Relaxed structures: ScAgSe2

In ScAgSe2, one Se atom in 16 was replaced by S, Cl or As. All runs used one cell of 32 atoms, in which the atoms and the lattice relaxed.

ScAgSe2 (P-421m), relaxed in PBEsol0:
{"group": "P-42_1m", "cell": {"a": 6.475, "c": 4.026}, "sites": [["Ag", "2a", 0, 0, 0], ["Sc", "2c", 0, 0.5, 0.8017], ["Se", "4e", 0.1993, 0.3007, 0.2921]]}

S substituting for Se in ScAgSe2 (P-421m), 1 in 16, relaxed in r2SCAN:
32
Lattice="-6.5542 6.5542 -0.009 -6.5928 -6.5928 0 6.5793 0.0135 8.0626" pbc="T T T"
Ag -6.573 -0.018 0.009
Ag -3.278 3.277 0.009
Sc -3.281 -0.016 0.822
Sc -9.905 0.016 0.889
Se -5.266 -2.01 1.165
Se -7.884 1.97 1.163
Se -1.287 1.97 1.165
Se -5.267 4.588 1.163
S -4.586 -5.304 2.912
Se -8.557 -1.332 2.866
Se -1.987 -1.309 2.882
Se -4.587 1.29 2.873
Sc -6.509 -3.38 3.192
Sc -6.561 3.265 3.205
Ag -3.309 -3.347 3.962
Ag -6.568 -0.032 4.027
Ag 0.051 0.013 3.962
Ag -3.264 3.271 4.027
Sc 3.264 0.033 4.808
Sc -3.283 -0.013 4.868
Se -1.33 -4.593 5.188
Se -5.255 -2.022 5.175
Se 1.296 -1.967 5.188
Se -1.274 1.959 5.175
Se -2.002 -1.294 6.94
Se -4.593 1.297 6.905
Se 1.988 1.308 6.912
Se -1.967 5.263 6.866
Sc -0.029 -3.267 7.238
Sc 0.01 3.287 7.232
Ag -3.261 3.284 8.03
Ag 0.012 6.558 8.03

S substituting for Se in ScAgSe2 (P-421m), 1 in 16, relaxed in PBEsol:
32
Lattice="-6.373 6.373 -0.0082 -6.4076 -6.4076 0 6.3954 0.0122 8.1424" pbc="T T T"
Ag -6.389 -0.014 0.008
Ag -3.19 3.186 0.008
Sc -3.187 -0.017 0.748
Sc -9.636 0.025 0.823
Se -5.099 -1.934 1.227
Se -7.681 1.9 1.231
Se -1.27 1.895 1.227
Se -5.104 4.477 1.231
Se -8.291 -1.32 2.838
Se -4.475 1.271 2.843
S -4.477 -5.134 2.899
Se -1.913 -1.291 2.854
Sc -6.342 -3.27 3.296
Sc -6.379 3.175 3.319
Ag -3.218 -3.25 4.014
Ag 0.046 0.014 4.014
Ag -6.384 -0.027 4.065
Ag -3.177 3.18 4.065
Sc -3.19 -0.014 4.833
Sc 3.173 0.031 4.772
Se -1.31 -4.486 5.293
Se -5.094 -1.944 5.28
Se 1.282 -1.894 5.293
Se -1.259 1.89 5.28
Se -4.482 1.278 6.916
Se 1.917 1.287 6.924
Se -1.893 5.097 6.879
Se -1.934 -1.27 6.958
Sc -0.025 -3.179 7.388
Sc 0.01 3.194 7.384
Ag -3.171 3.191 8.114
Ag 0.013 6.375 8.114

S substituting for Se in ScAgSe2 (P-421m), 1 in 16, relaxed in PBEsol0:
32
Lattice="-6.4454 6.4454 -0.0088 -6.4832 -6.4832 0 6.4699 0.0133 8.0279" pbc="T T T"
Ag -6.464 -0.017 0.008
Ag -3.225 3.222 0.008
Sc -3.226 -0.016 0.792
Sc -9.743 0.018 0.861
Se -5.172 -1.969 1.178
Se -7.758 1.932 1.178
Se -1.272 1.931 1.178
Se -5.173 4.516 1.178
Se -8.405 -1.32 2.832
Se -1.948 -1.294 2.847
Se -4.515 1.274 2.839
S -4.516 -5.209 2.884
Sc -6.41 -3.315 3.201
Sc -6.452 3.211 3.217
Ag -3.252 -3.287 3.954
Ag -6.458 -0.031 4.008
Ag 0.046 0.011 3.954
Ag -3.21 3.217 4.008
Sc -3.227 -0.014 4.82
Sc 3.21 0.032 4.763
Se -1.312 -4.525 5.185
Se -5.164 -1.982 5.173
Se 1.283 -1.929 5.185
Se -1.26 1.922 5.173
Se -1.928 5.17 6.816
Se -1.965 -1.277 6.891
Se -4.522 1.281 6.854
Se 1.95 1.292 6.86
Sc -0.027 -3.215 7.23
Sc 0.009 3.232 7.225
Ag -3.207 3.229 7.998
Ag 0.013 6.449 7.998

S substituting for Se in ScAgSe2 (P-421m), 1 in 16, relaxed in HSE06:
32
Lattice="-6.5577 6.5577 -0.01 -6.5979 -6.5979 0 6.5842 0.0136 8.0605" pbc="T T T"
Ag -6.579 -0.018 0.008
Ag -3.281 3.28 0.008
Sc -3.283 -0.015 0.822
Sc -9.912 0.015 0.891
Se -5.276 -2.016 1.163
Se -7.884 1.977 1.16
Se -1.283 1.977 1.163
Se -5.276 4.585 1.16
S -4.584 -5.313 2.915
Se -8.569 -1.328 2.864
Se -1.993 -1.306 2.879
Se -4.584 1.285 2.873
Sc -6.511 -3.386 3.19
Sc -6.565 3.266 3.202
Ag -3.306 -3.346 3.968
Ag -6.572 -0.036 4.023
Ag 0.047 0.007 3.968
Ag -3.263 3.273 4.023
Sc 3.266 0.033 4.808
Sc -3.284 -0.015 4.867
Se -1.324 -4.593 5.185
Se -5.264 -2.03 5.172
Se 1.294 -1.975 5.185
Se -1.269 1.965 5.172
Se -2.008 -1.29 6.939
Se -4.591 1.292 6.904
Se 1.995 1.304 6.91
Se -1.973 5.272 6.863
Sc -0.029 -3.27 7.234
Sc 0.01 3.289 7.228
Ag -3.263 3.286 8.027
Ag 0.013 6.562 8.027

Cl substituting for Se in ScAgSe2 (P-421m), 1 in 16, spin-polarized, relaxed in r2SCAN:
32
Lattice="-6.6716 6.6716 0.0023 -6.5996 -6.5996 0 6.6343 -0.0347 7.9893" pbc="T T T"
Ag -6.621 0.015 0.009
Ag -13.246 0.068 0.019
Ag -9.967 3.347 0.019
Ag -3.315 3.322 0.009
Sc -9.952 0.053 0.74
Sc -3.327 0.027 0.843
Se -7.978 2.018 1.135
Se -5.318 4.679 1.135
Se -5.294 -2.004 1.156
Se -1.295 1.994 1.156
Se -1.979 -1.32 2.788
Se -4.669 1.369 2.821
Cl -4.469 -5.43 2.893
Se -8.68 -1.219 2.852
Sc -6.834 -3.065 3.122
Sc -6.674 3.375 3.146
Ag -6.631 0.044 3.994
Ag -3.343 3.332 3.994
Ag -3.222 -3.193 4.13
Ag -0.107 -0.078 4.13
Sc -3.331 0.031 4.761
Sc 3.355 -0.055 4.963
Se -1.305 -4.646 5.125
Se -5.318 -1.997 5.082
Se 1.346 -1.995 5.125
Se -1.303 2.018 5.082
Se -1.99 -1.31 6.83
Se 1.976 1.324 6.833
Se -4.657 1.357 6.811
Se -2.001 5.301 6.864
Sc 0.027 -3.326 7.16
Sc -0.006 3.306 7.158

Cl substituting for Se in ScAgSe2 (P-421m), 1 in 16, spin-polarized, relaxed in PBEsol:
32
Lattice="-6.4481 6.4481 -0.0046 -6.4373 -6.4373 0 6.4456 -0.0082 8.0599" pbc="T T T"
Ag -9.651 -3.22 0.001
Ag -6.436 -0.005 0.001
Sc -9.674 0.018 0.693
Sc -3.232 0.013 0.76
Se -5.124 -1.942 1.22
Se -7.767 1.907 1.214
Se -1.277 1.905 1.22
Se -5.125 4.548 1.214
Se -1.911 -1.308 2.746
Se -8.41 -1.246 2.811
Se -4.541 1.322 2.788
Cl -4.451 -5.205 2.905
Sc -6.565 -3.091 3.214
Sc -6.459 3.24 3.253
Ag -6.435 -0.005 4.007
Ag -3.214 3.216 4.007
Ag -3.111 -3.105 4.138
Ag -0.114 -0.107 4.138
Sc -3.235 0.016 4.743
Sc 3.255 -0.036 4.896
Se -1.294 -4.548 5.237
Se -5.147 -1.949 5.193
Se 1.329 -1.924 5.237
Se -1.269 1.928 5.193
Se -1.92 -1.299 6.843
Se -4.533 1.314 6.803
Se 1.911 1.308 6.841
Se -1.901 5.12 6.855
Sc 0.005 -3.224 7.302
Sc 0.008 3.211 7.306
Ag -6.417 -0.001 8.053
Ag -3.218 3.198 8.053

As substituting for Se in ScAgSe2 (P-421m), 1 in 16, relaxed in r2SCAN:
32
Lattice="-6.6192 6.6192 0.0115 -6.6082 -6.6082 0 6.6061 0.0021 8.0058" pbc="T T T"
Ag -6.602 -6.595 0.02
Ag -3.318 -3.31 0.02
Ag -6.621 0.016 0.012
Ag -3.321 3.317 0.012
Sc -3.296 -0.008 0.839
Sc -9.929 0.017 0.885
Se -5.304 -1.978 1.141
Se -1.326 2 1.141
Se -7.928 2.008 1.161
Se -5.312 4.624 1.161
As -4.637 -5.275 2.806
Se -8.598 -1.314 2.864
Se -1.995 -1.309 2.906
Se -4.621 1.317 2.869
Sc -6.548 -3.364 3.183
Sc -6.615 3.311 3.185
Ag -3.355 -3.359 3.968
Ag -6.614 0.006 4.008
Ag 0.055 0.051 3.968
Ag -3.311 3.31 4.008
Sc 3.284 0.02 4.776
Sc -3.313 0.009 4.863
Se -1.32 -4.615 5.137
Se 1.31 -1.984 5.137
Se -5.297 -1.979 5.167
Se -1.325 1.993 5.167
Se -1.99 -1.314 6.863
Se -4.635 1.331 6.859
Se 1.988 1.316 6.886
Se -2 5.304 6.889
Sc -0.017 -3.288 7.168
Sc -0.023 3.327 7.183

As substituting for Se in ScAgSe2 (P-421m), 1 in 16, relaxed in PBEsol:
32
Lattice="-6.4364 6.4364 0.0146 -6.4256 -6.4256 0 6.4218 0.0038 8.0677" pbc="T T T"
Ag -6.419 -6.419 0.009
Ag -3.22 -3.22 0.009
Ag -6.434 0.011 0.018
Ag -3.224 3.221 0.018
Sc -9.651 0.013 0.802
Sc -3.206 -0.007 0.77
Se -5.134 -1.913 1.215
Se -7.727 1.934 1.231
Se -1.3 1.921 1.215
Se -5.147 4.514 1.231
As -4.531 -5.108 2.74
Se -8.338 -1.301 2.829
Se -4.515 1.302 2.833
Se -1.923 -1.289 2.874
Sc -6.402 -3.237 3.294
Sc -6.435 3.222 3.293
Ag -3.265 -3.265 4.012
Ag -6.432 0.005 4.046
Ag 0.052 0.052 4.012
Ag -3.218 3.219 4.046
Sc 3.192 0.021 4.734
Sc -3.224 0.012 4.817
Se -1.303 -4.508 5.236
Se 1.295 -1.91 5.236
Se -5.132 -1.905 5.27
Se -1.308 1.92 5.27
Se -1.919 -1.294 6.863
Se -4.528 1.315 6.857
Se 1.912 1.301 6.88
Se -1.937 5.149 6.88
Sc -0.01 -3.202 7.308
Sc -0.021 3.234 7.319
